Relaxed structures: InGa3TeSe3

In InGa3TeSe3, one Te atom in 4 was replaced by I or Bi. All runs used one cell of 32 atoms, in which the atoms and the lattice relaxed.

InGa3TeSe3 (P3m1), relaxed in r2SCAN+D3(BJ):
{"group": "P3m1", "cell": {"a": 3.901, "c": 16.646}, "sites": [["Ga", "1a", 0, 0, 0.6837], ["Ga", "1a", 0, 0, 0.8293], ["Ga", "1c", "2/3", "1/3", 0.3289], ["In", "1c", "2/3", "1/3", 0.172], ["Se", "1a", 0, 0, 0.0924], ["Se", "1a", 0, 0, 0.395], ["Se", "1c", "2/3", "1/3", 0.8948], ["Te", "1c", "2/3", "1/3", 0.6039]]}

InGa3TeSe3 (P3m1), relaxed in rVV10:
{"group": "P3m1", "cell": {"a": 4.004, "c": 16.529}, "sites": [["Ga", "1b", "1/3", "2/3", 0.3308], ["Ga", "1c", "2/3", "1/3", 0.6819], ["Ga", "1c", "2/3", "1/3", 0.8317], ["In", "1b", "1/3", "2/3", 0.1696], ["Se", "1b", "1/3", "2/3", 0.8985], ["Se", "1c", "2/3", "1/3", 0.0887], ["Se", "1c", "2/3", "1/3", 0.3981], ["Te", "1b", "1/3", "2/3", 0.6007]]}

I substituting for Te in InGa3TeSe3 (P3m1), 1 in 4, relaxed in r2SCAN+D3(BJ):
{"group": "P3m1", "cell": {"a": 7.827, "c": 16.514}, "sites": [["Ga", "1a", 0, 0, 0.3291], ["Ga", "1c", "2/3", "1/3", 0.683], ["Ga", "1c", "2/3", "1/3", 0.8307], ["Ga", "3d", 0.0002, 0.5001, 0.3295], ["Ga", "3d", 0.1683, 0.3366, 0.8333], ["Ga", "3d", 0.1811, 0.3622, 0.6856], ["I", "1a", 0, 0, 0.6063], ["In", "1a", 0, 0, 0.1706], ["In", "3d", 0.5, 0, 0.1709], ["Se", "1a", 0, 0, 0.8938], ["Se", "1c", "2/3", "1/3", 0.0906], ["Se", "1c", "2/3", "1/3", 0.3956], ["Se", "3d", 0.1663, 0.3326, 0.3956], ["Se", "3d", 0.1667, 0.3334, 0.0905], ["Se", "3d", 0.5013, 0.0025, 0.8971], ["Te", "3d", 0.5021, 0.0042, 0.5975]]}

I substituting for Te in InGa3TeSe3 (P3m1), 1 in 4, relaxed in rVV10:
{"group": "P3m1", "cell": {"a": 8.006, "c": 16.535}, "sites": [["Ga", "1a", 0, 0, 0.3305], ["Ga", "1c", "2/3", "1/3", 0.6813], ["Ga", "1c", "2/3", "1/3", 0.8319], ["Ga", "3d", 0.0005, 0.5003, 0.3306], ["Ga", "3d", 0.1675, 0.3351, 0.8352], ["Ga", "3d", 0.1801, 0.3601, 0.6842], ["I", "1a", 0, 0, 0.6018], ["In", "1a", 0, 0, 0.1689], ["In", "3d", 0.0002, 0.5001, 0.169], ["Se", "1a", 0, 0, 0.8986], ["Se", "1c", "2/3", "1/3", 0.0876], ["Se", "1c", "2/3", "1/3", 0.3985], ["Se", "3d", 0.1666, 0.3332, 0.3987], ["Se", "3d", 0.1667, 0.3335, 0.0874], ["Se", "3d", 0.5008, 0.0017, 0.9005], ["Te", "3d", 0.5018, 0.0036, 0.5945]]}

Bi substituting for Te in InGa3TeSe3 (P3m1), 1 in 4, spin-polarized, relaxed in r2SCAN+D3(BJ):
{"group": "P3m1", "cell": {"a": 7.759, "c": 16.815}, "sites": [["Bi", "1a", 0, 0, 0.5858], ["Ga", "1a", 0, 0, 0.3268], ["Ga", "1c", "2/3", "1/3", 0.6859], ["Ga", "1c", "2/3", "1/3", 0.8304], ["Ga", "3d", 0.1588, 0.3176, 0.6869], ["Ga", "3d", 0.1659, 0.3318, 0.831], ["Ga", "3d", 0.5005, 0.001, 0.3271], ["In", "1a", 0, 0, 0.1715], ["In", "3d", 0.5002, 0.0005, 0.1718], ["Se", "1a", 0, 0, 0.8982], ["Se", "1c", "2/3", "1/3", 0.0919], ["Se", "1c", "2/3", "1/3", 0.3939], ["Se", "3d", 0.1668, 0.3337, 0.0923], ["Se", "3d", 0.1669, 0.3337, 0.3929], ["Se", "3d", 0.5002, 0.0004, 0.8959], ["Te", "3d", 0.0027, 0.5014, 0.6073]]}

Bi substituting for Te in InGa3TeSe3 (P3m1), 1 in 4, spin-polarized, relaxed in rVV10:
{"group": "P3m1", "cell": {"a": 7.962, "c": 16.724}, "sites": [["Bi", "1a", 0, 0, 0.5821], ["Ga", "1a", 0, 0, 0.3279], ["Ga", "1c", "2/3", "1/3", 0.6841], ["Ga", "1c", "2/3", "1/3", 0.8325], ["Ga", "3d", 0.159, 0.3179, 0.6854], ["Ga", "3d", 0.1662, 0.3325, 0.8335], ["Ga", "3d", 0.5006, 0.0012, 0.3289], ["In", "1a", 0, 0, 0.1687], ["In", "3d", 0.5002, 0.0004, 0.1696], ["Se", "1a", 0, 0, 0.9015], ["Se", "1c", "2/3", "1/3", 0.0887], ["Se", "1c", "2/3", "1/3", 0.3971], ["Se", "3d", 0.1667, 0.3334, 0.3957], ["Se", "3d", 0.167, 0.3341, 0.0888], ["Se", "3d", 0.5004, 0.0008, 0.8997], ["Te", "3d", 0.0028, 0.5014, 0.6041]]}
